Relaxed structures from a DFT study of interstitial Ta in Dy2O3 (Ia-3)

They can include metastable forms and reference structures, such as a clean host or a free molecule. Learned potentials proposed many of the starting structures, and made any amorphous part.

A periodic cell (Dy32O48Ta, charge +5), relaxed in HSE06:
81
Lattice="0 0 -10.5989 0 10.5989 0 10.5989 0 0" pbc="T T T"
Dy 7.908 2.36 -10.577
Dy 5.279 5.327 -10.56
Dy 7.934 7.574 -10.56
Dy 2.64 8.284 -10.564
Dy 0.057 0.006 -10.521
Dy 2.695 3.037 -10.525
Dy 0.008 5.356 -10.521
Dy 5.239 10.598 -10.531
O 6.811 3.933 -9.578
O 9.076 9.27 -9.597
O 3.796 1.397 -9.535
O 1.497 6.696 -9.497
O 9.514 1.517 -9.205
O 1.039 3.814 -9.181
O 6.322 6.809 -9.199
O 4.214 9.109 -9.192
O 6.672 1.065 -9.092
O 3.918 4.284 -9.079
O 9.209 6.352 -9.078
O 1.331 9.616 -9.03
Dy 5.279 2.672 -8.314
Dy 10.57 7.918 -8.333
Dy 3.051 0.036 -7.97
Dy 7.569 5.364 -7.976
Dy 8.255 10.57 -7.99
Dy 2.322 5.324 -7.923
Dy 0.033 2.698 -7.598
Dy 5.282 7.965 -7.603
O 1.448 1.11 -6.839
O 6.202 3.925 -6.753
O 9.177 4.243 -6.76
O 3.911 6.391 -6.779
O 6.646 9.595 -6.757
O 9.496 9.049 -6.729
O 4.317 1.529 -6.618
O 0.991 6.86 -6.613
O 1.476 3.96 -6.293
O 6.792 6.707 -6.32
O 3.747 9.275 -6.272
O 9.272 1.29 -5.999
Dy 0.431 10.175 -5.713
Dy 7.722 3.185 -5.485
Dy 2.709 2.35 -5.318
Dy 0.002 5.368 -5.342
Dy 5.25 5.367 -5.29
Dy 2.689 7.554 -5.252
Dy 7.907 8.29 -5.314
Dy 5.238 10.546 -5.284
O 7.312 1.366 -4.152
O 3.81 3.934 -4.225
O 9.09 6.683 -4.197
O 1.557 9.158 -4.179
O 0.719 1.333 -3.998
Ta 9.344 1.264 -4.027
O 9.315 9.888 -3.955
O 9.47 3.294 -3.922
O 6.685 4.255 -3.863
O 4.254 6.81 -3.891
O 6.362 9.127 -3.86
O 3.924 1.092 -3.772
O 1.336 6.29 -3.76
Dy 5.295 2.698 -2.928
Dy 0.036 7.898 -2.939
Dy 3.032 5.327 -2.617
Dy 8.244 5.312 -2.591
Dy 2.315 10.574 -2.592
Dy 7.42 10.402 -2.403
Dy 5.242 7.912 -2.251
Dy 0.202 2.883 -2.104
O 9.24 1.134 -1.993
O 6.673 6.309 -1.493
O 3.898 9.568 -1.474
O 6.35 1.426 -1.367
O 4.297 3.796 -1.356
O 1.471 4.403 -1.364
O 9.541 6.796 -1.355
O 1.01 9.13 -1.33
O 1.479 1.428 -1.045
O 9.179 3.922 -1.034
O 3.797 6.688 -1.004
O 6.68 9.133 -0.884

A periodic cell (Dy32O48Ta, charge +4, net moment 1 μB), relaxed in HSE06:
81
Lattice="0 0 -10.5989 0 10.5989 0 10.5989 0 0" pbc="T T T"
O 6.686 3.824 -9.691
O 3.798 1.367 -9.58
O 1.495 6.702 -9.562
O 9.169 9.209 -9.558
O 9.543 1.481 -9.229
O 1.022 3.805 -9.246
O 6.347 6.721 -9.226
O 4.295 9.076 -9.228
O 1.466 9.675 -9.219
O 6.677 0.992 -9.091
O 3.904 4.25 -9.115
O 9.268 6.375 -8.626
Dy 0.189 8.138 -8.477
Dy 5.245 2.597 -8.332
Dy 7.426 5.103 -8.155
Dy 3.022 0.01 -7.966
Dy 2.319 5.269 -7.992
Dy 8.253 10.58 -7.989
Dy 5.303 7.976 -7.652
Dy 0.018 2.6 -7.638
O 1.338 0.988 -6.826
O 3.945 6.366 -6.818
O 4.246 1.493 -6.692
O 6.343 3.794 -6.719
O 9.269 4.482 -6.702
O 6.677 9.54 -6.736
O 0.81 6.692 -6.637
O 9.506 8.61 -6.641
Ta 9.393 6.496 -6.512
O 9.086 1.344 -6.382
O 1.562 3.852 -6.409
O 7.277 6.619 -6.39
O 3.807 9.214 -6.363
Dy 0.007 0.02 -5.264
Dy 5.247 0.044 -5.296
Dy 2.679 2.253 -5.326
Dy 7.912 2.97 -5.285
Dy 5.272 5.251 -5.299
Dy 2.688 7.623 -5.288
Dy 7.748 8.46 -5.118
Dy 0.384 4.905 -4.918
O 9.202 6.619 -4.496
O 6.788 1.386 -4.268
O 3.779 3.955 -4.311
O 1.484 9.231 -4.285
O 0.994 1.512 -3.97
O 4.303 6.811 -3.968
O 9.494 3.725 -3.866
O 3.91 1.072 -3.806
O 6.658 4.269 -3.821
O 6.213 9.204 -3.84
O 9.185 9.544 -3.811
O 1.439 6.395 -3.742
Dy 5.287 2.65 -2.988
Dy 0.02 7.976 -2.986
Dy 2.317 0.003 -2.665
Dy 7.572 0.045 -2.613
Dy 3.038 5.31 -2.627
Dy 8.265 5.271 -2.616
Dy 10.578 2.61 -2.267
Dy 5.281 7.95 -2.283
O 9.212 1.042 -1.508
O 1.335 4.295 -1.529
O 6.675 6.346 -1.498
O 3.923 9.564 -1.508
O 6.324 1.491 -1.382
O 4.218 3.79 -1.395
O 9.522 6.801 -1.36
O 1.039 9.099 -1.402
O 1.5 1.379 -1.087
O 3.798 6.676 -1.059
O 9.078 3.951 -1.002
O 6.812 9.211 -1.01
Dy 0.009 0.041 -0.06
Dy 5.245 5.28 -0.057
Dy 2.693 8.316 -0.062
Dy 5.285 0.005 -0.02
Dy 7.938 2.265 -0.024
Dy 2.64 2.972 -0.019
Dy 0.04 5.282 -0.034
Dy 7.914 7.636 -0.001

A periodic cell (Dy32O48Ta, charge +3, net moment 2 μB), relaxed in HSE06:
81
Lattice="0 0 -10.5989 0 10.5989 0 10.5989 0 0" pbc="T T T"
Dy 0.041 5.281 -10.58
O 3.804 1.385 -9.572
O 6.755 3.936 -9.619
O 1.532 6.67 -9.529
O 8.92 9.198 -9.373
O 4.198 9.091 -9.255
O 9.53 1.534 -9.23
O 1.059 3.792 -9.209
O 6.525 6.986 -9.198
O 6.645 1.101 -9.093
O 3.935 4.303 -9.123
O 1.367 9.62 -9.145
O 9.198 6.528 -8.895
Dy 5.243 2.668 -8.307
Dy 0.249 7.981 -8.25
Dy 2.981 0.044 -7.974
Dy 7.644 5.051 -7.975
Dy 8.253 0.245 -7.922
Dy 2.318 5.253 -7.923
Ta 7.949 7.948 -7.949
Dy 0.056 2.629 -7.59
Dy 5.049 7.915 -7.647
O 6.699 9.368 -7.002
O 1.363 0.994 -6.774
O 9.252 4.197 -6.804
O 3.932 6.275 -6.752
O 4.239 1.505 -6.688
O 6.367 3.763 -6.667
O 9.372 8.91 -6.699
O 1.1 6.805 -6.642
O 6.978 6.698 -6.524
O 3.766 9.226 -6.368
O 9.142 1.362 -6.278
O 1.495 3.912 -6.325
Dy 5.257 0.016 -5.317
Dy 2.642 2.295 -5.29
Dy 7.974 2.978 -5.252
Dy 0.006 5.291 -5.293
Dy 5.317 5.259 -5.281
Dy 0.017 10.579 -5.258
Dy 2.668 7.59 -5.24
Dy 7.922 8.245 -5.051
O 6.773 1.362 -4.305
O 3.829 3.926 -4.278
O 9.093 6.641 -4.197
O 1.505 9.209 -4.239
O 1.019 1.469 -3.927
O 9.573 3.803 -3.912
O 4.303 6.773 -3.934
O 6.28 9.141 -3.939
O 3.928 1.017 -3.83
O 6.688 4.239 -3.792
O 1.385 6.323 -3.802
O 9.229 9.527 -3.766
Dy 5.291 2.642 -3.002
Dy 0.045 7.922 -2.977
Dy 7.592 0.056 -2.671
Dy 3.003 5.29 -2.655
Dy 2.296 0.007 -2.643
Dy 8.305 5.241 -2.627
Dy 0.007 2.655 -2.296
Dy 5.253 7.974 -2.321
O 9.21 1.058 -1.506
O 1.37 4.28 -1.468
O 6.668 6.369 -1.532
O 3.914 9.573 -1.496
O 6.324 1.494 -1.386
O 4.279 3.828 -1.371
O 9.617 6.755 -1.359
O 0.996 9.123 -1.364
O 3.794 6.687 -1.059
O 6.804 9.255 -1.102
O 1.47 1.371 -1.02
O 9.124 3.935 -0.994
Dy 7.975 7.651 -0.246
Dy 2.631 8.306 -0.058
Dy 5.292 0.006 -0.005
Dy 10.58 0.038 -0.017
Dy 7.923 2.319 -0.046
Dy 2.656 3.002 -0.008
Dy 5.282 5.317 -0.04

A periodic cell (Dy32O48Ta, charge +2, net moment 3 μB), relaxed in HSE06:
81
Lattice="0 0 -10.5989 0 10.5989 0 10.5989 0 0" pbc="T T T"
Dy 0.013 5.296 -10.579
Dy 5.3 10.597 -10.597
O 3.802 1.382 -9.568
O 6.763 3.912 -9.601
O 1.53 6.666 -9.538
O 9.039 9.188 -9.401
O 4.214 9.094 -9.252
O 9.539 1.529 -9.231
O 1.05 3.799 -9.218
O 6.496 6.857 -9.189
O 6.645 1.084 -9.094
O 3.932 4.289 -9.114
O 1.386 9.6 -9.134
O 9.19 6.495 -9.038
Dy 5.252 2.659 -8.302
Dy 0.207 7.967 -8.265
Dy 2.984 0.036 -7.966
Dy 7.632 5.091 -7.968
Dy 8.265 0.206 -7.929
Dy 2.314 5.261 -7.931
Ta 7.949 7.948 -7.949
Dy 0.046 2.638 -7.595
Dy 5.091 7.929 -7.632
O 6.708 9.401 -6.859
O 1.366 1.008 -6.783
O 9.252 4.213 -6.802
O 3.913 6.296 -6.763
O 4.249 1.498 -6.679
O 6.359 3.768 -6.666
O 9.401 9.039 -6.708
O 1.084 6.802 -6.645
O 6.858 6.707 -6.496
O 3.769 9.23 -6.359
O 9.134 1.385 -6.296
O 1.496 3.915 -6.329
Dy 5.285 0.001 -5.318
Dy 2.648 2.296 -5.291
Dy 7.967 2.983 -5.261
Dy 5.318 5.285 -5.297
Dy 10.597 5.299 -5.3
Dy 2.659 7.594 -5.252
Dy 0.001 10.579 -5.285
Dy 7.929 8.265 -5.091
O 6.783 1.366 -4.29
O 3.822 3.93 -4.275
O 9.095 6.645 -4.214
O 1.499 9.217 -4.249
O 1.024 1.475 -3.93
O 9.569 3.801 -3.916
O 4.29 6.783 -3.932
O 6.297 9.134 -3.913
O 3.93 1.022 -3.822
O 6.679 4.249 -3.8
O 1.382 6.328 -3.802
O 9.231 9.538 -3.769
Dy 5.292 2.647 -3.002
Dy 0.037 7.93 -2.984
Dy 7.595 0.045 -2.659
Dy 3.002 5.291 -2.651
Dy 2.296 0.006 -2.647
Dy 8.302 5.252 -2.639
Dy 0.007 2.65 -2.296
Dy 5.261 7.966 -2.314
O 9.218 1.048 -1.498
O 1.368 4.275 -1.476
O 6.666 6.358 -1.529
O 3.916 9.568 -1.496
O 6.329 1.496 -1.382
O 4.275 3.822 -1.368
O 9.601 6.762 -1.385
O 1.009 9.113 -1.366
O 6.803 9.251 -1.085
O 1.476 1.367 -1.023
O 9.114 3.931 -1.008
O 3.8 6.679 -1.049
Dy 7.969 7.631 -0.207
Dy 10.579 0.012 -0.001
Dy 7.93 2.314 -0.037
Dy 2.651 3.001 -0.007
Dy 5.297 5.317 -0.013
Dy 2.639 8.302 -0.046

A periodic cell (Dy32O48Ta, charge +1, net moment 2 μB), relaxed in HSE06:
81
Lattice="0 0 -10.5989 0 10.5989 0 10.5989 0 0" pbc="T T T"
Dy 10.571 0.003 -10.594
Dy 0 5.304 -10.574
Dy 5.306 10.595 -10.596
O 3.804 1.383 -9.568
O 6.768 3.914 -9.6
O 1.537 6.664 -9.542
O 9.081 9.197 -9.428
O 4.216 9.097 -9.25
O 9.548 1.537 -9.24
O 1.05 3.798 -9.216
O 6.46 6.831 -9.194
O 6.648 1.082 -9.106
O 3.931 4.282 -9.109
O 9.206 6.469 -9.064
O 1.396 9.599 -9.137
Dy 5.268 2.66 -8.302
Dy 0.196 7.968 -8.272
Dy 2.987 0.037 -7.966
Dy 7.627 5.138 -7.955
Dy 8.27 0.16 -7.942
Dy 2.312 5.26 -7.931
Ta 7.949 7.948 -7.949
Dy 0.031 2.637 -7.595
Dy 5.103 7.928 -7.625
O 1.368 1.015 -6.788
O 9.25 4.215 -6.791
O 3.902 6.297 -6.76
O 6.691 9.426 -6.833
O 4.248 1.499 -6.681
O 6.349 3.76 -6.657
O 9.437 9.064 -6.703
O 1.083 6.799 -6.647
O 6.816 6.699 -6.469
O 3.762 9.232 -6.355
O 9.13 1.383 -6.297
O 1.495 3.914 -6.329
Dy 2.648 2.295 -5.292
Dy 7.965 2.981 -5.268
Dy 5.327 5.294 -5.303
Dy 10.591 5.301 -5.301
Dy 2.656 7.593 -5.253
Dy 5.298 10.592 -5.323
Dy 10.588 10.57 -5.297
Dy 7.928 8.259 -5.14
O 6.784 1.366 -4.283
O 3.816 3.929 -4.271
O 1.499 9.217 -4.25
O 9.099 6.643 -4.218
O 1.026 1.478 -3.931
O 9.568 3.8 -3.914
O 4.281 6.784 -3.927
O 6.293 9.136 -3.907
O 3.929 1.026 -3.82
O 6.679 4.248 -3.799
O 1.381 6.329 -3.8
O 9.236 9.547 -3.766
Dy 5.291 2.648 -3.002
Dy 0.025 7.933 -2.985
Dy 2.296 0.007 -2.651
Dy 7.596 0.032 -2.662
Dy 3.003 5.29 -2.647
Dy 8.301 5.265 -2.637
Dy 0.007 2.649 -2.296
Dy 5.274 7.963 -2.313
O 9.218 1.049 -1.499
O 1.369 4.271 -1.478
O 6.662 6.349 -1.531
O 3.918 9.567 -1.498
O 6.33 1.497 -1.384
O 4.272 3.818 -1.368
O 9.604 6.76 -1.391
O 1.017 9.112 -1.371
O 6.799 9.253 -1.079
O 1.482 1.368 -1.027
O 9.114 3.931 -1.015
O 3.8 6.679 -1.048
Dy 7.97 7.636 -0.157
Dy 7.932 2.316 -0.03
Dy 2.651 3.002 -0.006
Dy 5.309 5.325 -0.001
Dy 2.643 8.303 -0.045

A periodic cell (Dy32O48Ta, net moment 1 μB), relaxed in HSE06:
81
Lattice="0 0 -10.5989 0 10.5989 0 10.5989 0 0" pbc="T T T"
Dy 5.313 5.337 -10.588
Dy 10.589 5.313 -10.561
Dy 5.31 10.588 -10.588
Dy 10.56 10.588 -10.583
O 3.803 1.382 -9.565
O 6.758 3.903 -9.608
O 1.541 6.653 -9.555
O 9.09 9.206 -9.454
O 4.216 9.108 -9.251
O 9.556 1.541 -9.244
O 1.052 3.796 -9.217
O 6.444 6.805 -9.208
O 6.646 1.082 -9.109
O 3.928 4.272 -9.112
O 9.207 6.442 -9.09
O 1.393 9.607 -9.137
Dy 5.273 2.66 -8.3
Dy 0.141 7.96 -8.267
Dy 2.984 0.024 -7.96
Dy 7.629 5.156 -7.961
Dy 8.268 0.141 -7.936
Dy 2.315 5.273 -7.936
Ta 7.949 7.948 -7.946
Dy 0.025 2.638 -7.597
Dy 5.158 7.936 -7.63
O 1.371 1.025 -6.786
O 9.251 4.215 -6.788
O 3.905 6.289 -6.759
O 6.689 9.455 -6.806
O 4.247 1.502 -6.68
O 6.342 3.756 -6.652
O 9.455 9.092 -6.689
O 1.082 6.788 -6.646
O 6.806 6.688 -6.442
O 9.139 1.394 -6.289
O 1.496 3.915 -6.332
O 3.757 9.243 -6.342
Dy 2.65 2.297 -5.291
Dy 7.961 2.983 -5.274
Dy 5.335 5.307 -5.313
Dy 10.588 5.308 -5.309
Dy 2.659 7.596 -5.274
Dy 5.308 10.583 -5.335
Dy 10.585 10.56 -5.308
Dy 7.936 8.267 -5.159
O 6.786 1.37 -4.272
O 3.818 3.93 -4.268
O 9.109 6.646 -4.216
O 1.504 9.216 -4.247
O 1.031 1.48 -3.93
O 9.566 3.802 -3.916
O 4.273 6.786 -3.928
O 6.29 9.137 -3.904
O 3.93 1.03 -3.818
O 6.68 4.246 -3.796
O 1.382 6.332 -3.803
O 9.244 9.554 -3.757
Dy 5.29 2.648 -3
Dy 0.024 7.936 -2.984
Dy 7.597 0.023 -2.66
Dy 2.298 0.007 -2.649
Dy 3 5.29 -2.649
Dy 8.3 5.274 -2.639
Dy 0.008 2.649 -2.298
Dy 5.274 7.96 -2.314
O 9.218 1.051 -1.503
O 1.368 4.267 -1.48
O 6.653 6.341 -1.542
O 3.916 9.565 -1.495
O 6.332 1.495 -1.382
O 4.268 3.818 -1.368
O 9.608 6.758 -1.395
O 1.025 9.11 -1.37
O 3.795 6.679 -1.052
O 6.788 9.25 -1.083
O 1.48 1.367 -1.03
O 9.111 3.927 -1.026
Dy 7.961 7.628 -0.142
Dy 7.937 2.313 -0.024
Dy 2.649 2.999 -0.007
Dy 2.639 8.3 -0.024

A periodic cell (Dy32O48Ta, charge -1), relaxed in HSE06:
81
Lattice="0 0 -10.5989 0 10.5989 0 10.5989 0 0" pbc="T T T"
Dy 5.316 5.327 -10.582
Dy 10.582 5.317 -10.569
Dy 5.343 10.554 -10.554
Dy 10.571 10.581 -10.581
O 3.811 1.377 -9.563
O 6.773 3.905 -9.605
O 1.537 6.643 -9.559
O 9.146 9.193 -9.481
O 9.559 1.536 -9.255
O 1.048 3.788 -9.222
O 6.417 6.751 -9.194
O 4.186 9.107 -9.249
O 6.647 1.112 -9.107
O 3.925 4.265 -9.112
O 9.194 6.417 -9.144
O 1.393 9.605 -9.123
Dy 5.279 2.668 -8.298
Dy 0.108 7.929 -8.256
Dy 2.981 0.027 -7.961
Dy 8.257 0.105 -7.967
Ta 7.946 7.95 -7.952
Dy 7.64 5.191 -7.93
Dy 2.318 5.271 -7.936
Dy 0.019 2.628 -7.599
Dy 5.192 7.967 -7.64
O 1.373 1.032 -6.784
O 9.25 4.184 -6.79
O 3.907 6.292 -6.774
O 6.703 9.48 -6.752
O 4.25 1.509 -6.675
O 9.479 9.143 -6.704
O 6.338 3.761 -6.642
O 1.114 6.788 -6.647
O 6.753 6.704 -6.417
O 9.124 1.392 -6.292
O 1.488 3.92 -6.334
O 3.762 9.253 -6.338
Dy 2.649 2.305 -5.292
Dy 7.962 2.98 -5.271
Dy 5.328 5.316 -5.317
Dy 10.553 5.343 -5.344
Dy 2.669 7.598 -5.279
Dy 5.315 10.58 -5.326
Dy 10.58 10.568 -5.316
Dy 7.967 8.256 -5.19
O 6.785 1.373 -4.265
O 3.809 3.928 -4.261
O 9.108 6.646 -4.185
O 1.511 9.221 -4.249
O 1.038 1.488 -3.929
O 9.564 3.809 -3.921
O 4.266 6.785 -3.925
O 6.292 9.124 -3.905
O 3.929 1.038 -3.808
O 6.675 4.249 -3.789
O 1.378 6.334 -3.811
O 9.255 9.559 -3.761
Dy 5.292 2.648 -2.993
Dy 0.026 7.935 -2.981
Dy 7.599 0.018 -2.668
Dy 2.993 5.29 -2.65
Dy 2.305 0.006 -2.648
Dy 8.298 5.279 -2.63
Dy 0.007 2.649 -2.305
Dy 5.272 7.961 -2.317
O 9.222 1.048 -1.509
O 1.369 4.26 -1.489
O 6.643 6.338 -1.536
O 3.92 9.562 -1.487
O 6.333 1.488 -1.377
O 4.26 3.809 -1.37
O 9.604 6.772 -1.392
O 1.033 9.11 -1.373
O 6.789 9.249 -1.112
O 1.49 1.369 -1.038
O 9.112 3.924 -1.032
O 3.788 6.675 -1.049
Dy 7.931 7.64 -0.106
Dy 7.936 2.317 -0.027
Dy 2.65 2.993 -0.007
Dy 2.63 8.298 -0.018

A periodic cell (Dy32O48Ta, charge +5), relaxed in DD-RSH-CAM:
81
Lattice="0 0 -10.5989 0 10.5989 0 10.5989 0 0" pbc="T T T"
Dy 7.905 2.367 -10.572
Dy 5.277 5.329 -10.56
Dy 7.932 7.577 -10.563
Dy 2.646 8.281 -10.56
Dy 0.061 0.001 -10.523
Dy 5.237 -0.001 -10.532
Dy 2.693 3.037 -10.525
Dy 0.008 5.355 -10.519
O 6.805 3.934 -9.575
O 9.08 9.268 -9.595
O 3.798 1.399 -9.532
O 1.494 6.696 -9.498
O 9.514 1.511 -9.205
O 1.04 3.815 -9.176
O 6.326 6.807 -9.199
O 4.216 9.111 -9.192
O 6.673 1.066 -9.095
O 3.917 4.28 -9.082
O 9.207 6.356 -9.079
O 1.333 9.613 -9.035
Dy 5.28 2.673 -8.31
Dy 10.575 7.917 -8.332
Dy 3.05 0.031 -7.972
Dy 7.569 5.362 -7.975
Dy 8.254 10.569 -7.991
Dy 2.326 5.328 -7.928
Dy 0.031 2.697 -7.596
Dy 5.278 7.96 -7.608
O 1.452 1.111 -6.837
O 6.207 3.928 -6.751
O 9.179 4.246 -6.757
O 3.91 6.39 -6.776
O 6.647 9.588 -6.761
O 9.495 9.049 -6.734
O 4.312 1.526 -6.62
O 0.992 6.852 -6.615
O 1.478 3.959 -6.299
O 6.791 6.712 -6.322
O 3.753 9.273 -6.275
O 9.276 1.293 -5.991
Dy 0.429 10.175 -5.711
Dy 7.727 3.189 -5.479
Dy 2.71 2.352 -5.318
Dy 0.006 5.367 -5.342
Dy 5.25 5.369 -5.29
Dy 2.688 7.556 -5.258
Dy 7.909 8.293 -5.312
Dy 5.24 10.545 -5.288
O 7.317 1.372 -4.152
O 3.813 3.934 -4.222
O 9.094 6.682 -4.197
O 1.557 9.154 -4.178
O 0.71 1.328 -3.994
Ta 9.339 1.263 -4.023
O 9.313 9.893 -3.959
O 9.468 3.286 -3.917
O 6.682 4.257 -3.862
O 4.25 6.809 -3.89
O 6.36 9.129 -3.862
O 3.923 1.092 -3.777
O 1.339 6.293 -3.763
Dy 5.292 2.7 -2.923
Dy 0.037 7.896 -2.938
Dy 3.029 5.325 -2.615
Dy 8.24 5.314 -2.588
Dy 2.313 10.575 -2.591
Dy 7.419 10.411 -2.414
Dy 5.243 7.913 -2.252
Dy 0.197 2.878 -2.099
O 9.236 1.136 -1.997
O 6.672 6.313 -1.49
O 3.894 9.566 -1.474
O 6.35 1.427 -1.365
O 4.293 3.8 -1.355
O 1.469 4.399 -1.361
O 9.54 6.793 -1.355
O 1.017 9.127 -1.331
O 1.477 1.427 -1.043
O 9.179 3.925 -1.032
O 3.799 6.689 -1.008
O 6.679 9.138 -0.891

A periodic cell (Dy32O48Ta, charge +4, net moment 1 μB), relaxed in DD-RSH-CAM:
81
Lattice="0 0 -10.5989 0 10.5989 0 10.5989 0 0" pbc="T T T"
O 6.685 3.826 -9.684
O 3.798 1.368 -9.577
O 1.494 6.703 -9.557
O 9.17 9.21 -9.554
O 9.54 1.479 -9.227
O 1.025 3.806 -9.244
O 6.351 6.719 -9.226
O 4.293 9.079 -9.232
O 1.463 9.667 -9.22
O 6.674 0.995 -9.095
O 3.903 4.248 -9.117
O 9.271 6.374 -8.626
Dy 0.184 8.135 -8.473
Dy 5.244 2.596 -8.329
Dy 7.431 5.106 -8.152
Dy 3.022 0.007 -7.968
Dy 2.321 5.269 -7.991
Dy 8.246 10.584 -7.992
Dy 5.302 7.977 -7.659
Dy 0.019 2.6 -7.638
O 1.339 0.987 -6.823
O 3.945 6.369 -6.815
O 4.241 1.489 -6.692
O 6.347 3.795 -6.72
O 9.27 4.495 -6.695
O 6.678 9.537 -6.735
O 0.795 6.682 -6.635
O 9.511 8.609 -6.635
Ta 9.384 6.504 -6.521
O 9.09 1.344 -6.384
O 1.559 3.849 -6.412
O 7.278 6.616 -6.389
O 3.809 9.212 -6.365
Dy 0.007 0.017 -5.264
Dy 5.249 0.045 -5.297
Dy 2.675 2.255 -5.32
Dy 7.913 2.969 -5.285
Dy 5.274 5.25 -5.299
Dy 2.689 7.622 -5.286
Dy 7.753 8.456 -5.122
Dy 0.383 4.906 -4.921
O 9.209 6.619 -4.51
O 6.787 1.387 -4.265
O 3.782 3.953 -4.31
O 1.483 9.229 -4.28
O 0.995 1.508 -3.968
O 4.303 6.808 -3.966
O 9.492 3.729 -3.865
O 3.909 1.07 -3.81
O 6.66 4.265 -3.821
O 6.221 9.204 -3.842
O 9.184 9.541 -3.812
O 1.441 6.397 -3.745
Dy 5.282 2.647 -2.987
Dy 0.02 7.975 -2.984
Dy 2.319 0.008 -2.663
Dy 7.575 0.046 -2.613
Dy 3.035 5.304 -2.631
Dy 8.267 5.271 -2.616
Dy 10.584 2.614 -2.269
Dy 5.283 7.952 -2.283
O 9.212 1.048 -1.505
O 1.337 4.294 -1.524
O 6.677 6.348 -1.496
O 3.922 9.561 -1.508
O 6.327 1.492 -1.384
O 4.22 3.795 -1.396
O 9.52 6.798 -1.36
O 1.041 9.101 -1.403
O 1.495 1.38 -1.086
O 3.8 6.676 -1.064
O 9.081 3.949 -1.002
O 6.809 9.215 -1.013
Dy 0.008 0.04 -0.06
Dy 5.245 5.281 -0.056
Dy 2.693 8.313 -0.062
Dy 5.281 0.009 -0.024
Dy 7.936 2.267 -0.021
Dy 2.643 2.97 -0.024
Dy 0.04 5.282 -0.032
Dy 7.912 7.643 -0.003

A periodic cell (Dy32O48Ta, charge +3, net moment 2 μB), relaxed in DD-RSH-CAM:
81
Lattice="0 0 -10.5989 0 10.5989 0 10.5989 0 0" pbc="T T T"
Dy 0.042 5.282 -10.582
O 3.806 1.387 -9.569
O 6.755 3.936 -9.613
O 1.527 6.671 -9.527
O 8.92 9.192 -9.367
O 4.196 9.092 -9.253
O 9.527 1.528 -9.229
O 1.06 3.796 -9.208
O 6.531 6.986 -9.192
O 6.647 1.102 -9.095
O 3.935 4.301 -9.123
O 1.367 9.615 -9.145
O 9.192 6.535 -8.896
Dy 5.244 2.668 -8.305
Dy 0.246 7.98 -8.249
Dy 2.98 0.043 -7.973
Dy 7.645 5.055 -7.974
Dy 8.252 0.241 -7.923
Dy 2.319 5.254 -7.924
Ta 7.949 7.948 -7.949
Dy 0.054 2.629 -7.592
Dy 5.053 7.916 -7.648
O 6.706 9.361 -7.001
O 1.364 0.996 -6.774
O 9.25 4.195 -6.802
O 3.932 6.281 -6.752
O 4.238 1.501 -6.689
O 6.37 3.768 -6.668
O 9.366 8.91 -6.704
O 1.102 6.804 -6.644
O 6.978 6.704 -6.53
O 3.771 9.225 -6.37
O 9.142 1.361 -6.284
O 1.493 3.911 -6.328
Dy 5.257 0.015 -5.315
Dy 2.643 2.295 -5.29
Dy 7.975 2.976 -5.252
Dy 0.007 5.291 -5.293
Dy 5.315 5.258 -5.282
Dy 0.016 10.582 -5.258
Dy 2.667 7.592 -5.241
Dy 7.923 8.245 -5.054
O 6.772 1.362 -4.303
O 3.83 3.925 -4.276
O 9.095 6.643 -4.194
O 1.5 9.208 -4.238
O 1.022 1.468 -3.926
O 9.57 3.806 -3.911
O 4.3 6.772 -3.934
O 6.285 9.141 -3.939
O 3.927 1.02 -3.831
O 6.689 4.238 -3.796
O 1.386 6.326 -3.805
O 9.228 9.524 -3.77
Dy 5.292 2.643 -3.002
Dy 0.045 7.922 -2.976
Dy 7.594 0.056 -2.671
Dy 3.002 5.29 -2.654
Dy 2.296 0.007 -2.644
Dy 8.303 5.242 -2.627
Dy 0.006 2.654 -2.297
Dy 5.253 7.973 -2.322
O 9.209 1.059 -1.502
O 1.371 4.277 -1.467
O 6.669 6.372 -1.528
O 3.913 9.57 -1.493
O 6.328 1.491 -1.387
O 4.277 3.829 -1.372
O 9.613 6.755 -1.359
O 0.998 9.124 -1.364
O 3.798 6.688 -1.06
O 6.803 9.253 -1.104
O 1.469 1.373 -1.023
O 9.126 3.935 -0.996
Dy 7.974 7.651 -0.244
Dy 2.631 8.303 -0.057
Dy 5.292 0.006 -0.005
Dy 10.582 0.039 -0.016
Dy 7.923 2.321 -0.046
Dy 2.656 3.002 -0.008
Dy 5.283 5.314 -0.041
